Computed properties of BaSrReSnO6 (P3m1)

This crystal was modelled from Ba2MnSnO6 (P3m1; itself made from BaMnO3 by substitution) by replacing 50% of the Ba by Sr in an ordered pattern, then replacing Mn by Re.

How was it computed?
PBE: plane-wave DFT (VASP), gave the structure
MACE-MPA-0: machine-learned potential, relaxed for itself

Computing times, on virtual CPUs of a shared server
Method | k-points | One run
PBE (VASP) | 5×5×5 | 4.7 min on 2 CPUs
MACE-MPA-0 | n/a | under 1 s on 1 CPU
One run is the wall time to compute the 10-atom cell from scratch, at fixed geometry with those k-points, plus any analysis of its bands, orbitals and charges, which differs between methods.

The cell's proportions changed by 33% as it relaxed. A machine-learned potential finds that this structure, once disturbed, distorts and gains at least 38 meV per atom. PBE often misses the gap of magnetic compounds like this one. The spins were started parallel, and another order may lie lower.

What does the calculation predict?
Property | PBE | MACE-MPA-0
Formation energy (eV/atom) | −1.928 | n/a
Spin moment per atom (μB) | 0.10 | n/a
Volume per atom (Å³) | 21.02 | 20.14
Highest TO phonon at Γ (cm⁻¹) | 770 | 754

It has no band gap in PBE. Local-orbital PBE+U in the program SIESTA has no result, as it failed a test of convergence.

What is known of its stability?
At 0 K, PBE finds it unstable, with imaginary vibration at the zone centre (down to 129i cm⁻¹).

Where are the atoms?
data_BaSrReSnO6
_symmetry_space_group_name_H-M 'P3m1'
_symmetry_Int_Tables_number 156
_cell_length_a 5.861
_cell_length_b 5.861
_cell_length_c 7.066
_cell_angle_alpha 90
_cell_angle_beta 90
_cell_angle_gamma 120
loop_
_atom_site_label
_atom_site_fract_x
_atom_site_fract_y
_atom_site_fract_z
O1 0.1507 0.3014 0.7896
O2 0.3225 0.1612 0.1092
Re1 0 0 0.9862
Sn1 0 0 0.5753
Sr1 0.6667 0.3333 0.8487
Ba1 0.3333 0.6667 0.0857

Re has 6 O at 1.85 to 2.07 Å; Sn has 3 O at 2.15 Å.